Tetragonal WSiO4 from first principles

WSiO4 was derived from SnSiO4 (P-421m; itself made from SiO2 by substitution) by replacing Sn by W.

Method
VASP relaxed the cell in PBE, with PBE PAW potentials (O, Si, W_sv), a 520 eV cutoff, Gaussian smearing of 0.02 eV. That geometry also served for G0W0@PBE (VASP). A copy was also relaxed with the machine-learned potential CHGNet 0.3.0.

Computing times, on virtual CPUs of a shared server
Method | k-points | One run
PBE (VASP) | 5×5×4 | not given
TPSS (VASP) | 5×5×4 | not given
HSE06@PBE (GPAW) | 3×3×2 | 1.9 min on 2 CPUs
G0W0@PBE (VASP) | 3×3×2 | not given
CHGNet 0.3.0 | n/a | under 1 s on 1 CPU
One run is the wall time to compute the 12-atom cell from scratch, at fixed geometry with those k-points, plus any analysis of its bands, orbitals and charges, which differs between methods.

The G0W0@PBE gap is rough, as its k-mesh is coarse. Spin-orbit coupling is left out of the properties listed below, though the crystal holds W.

Structure
The crystal is tetragonal (P-421m). Its primitive cell in POSCAR format:
WSiO4
1.0
0 -4.3429 0
4.3429 0 0
0 0 6.0904
O Si W
8 2 2
Direct
0.2996 0.2004 0.8918
0.2004 0.7004 0.1082
0.7004 0.7996 0.8918
0.7996 0.2996 0.1082
0.312 0.188 0.3332
0.188 0.688 0.6668
0.688 0.812 0.3332
0.812 0.312 0.6668
0.5 0 0.0995
0 0.5 0.9005
0.5 0 0.6156
0 0.5 0.3844

Si has 6 O at 1.76 to 1.84 Å; W has 6 O at 1.94 to 2.08 Å.

Stability
At 0 K, PBE finds it unstable, with imaginary vibration at the zone centre (down to 144i cm⁻¹).

Properties
Band gap (eV): PBE gives 0.08, G0W0@PBE gives 0.34
Formation energy (eV/atom): PBE gives −2.071
Volume per atom (Å³): PBE gives 9.57, CHGNet 0.3.0 gives 10.10
Bulk modulus (GPa): CHGNet 0.3.0 gives 224
Highest TO phonon at Γ (cm⁻¹): PBE gives 847, CHGNet 0.3.0 gives 869

The hybrid HSE06@PBE in the program GPAW disagrees on the band gap, giving 0.97 eV.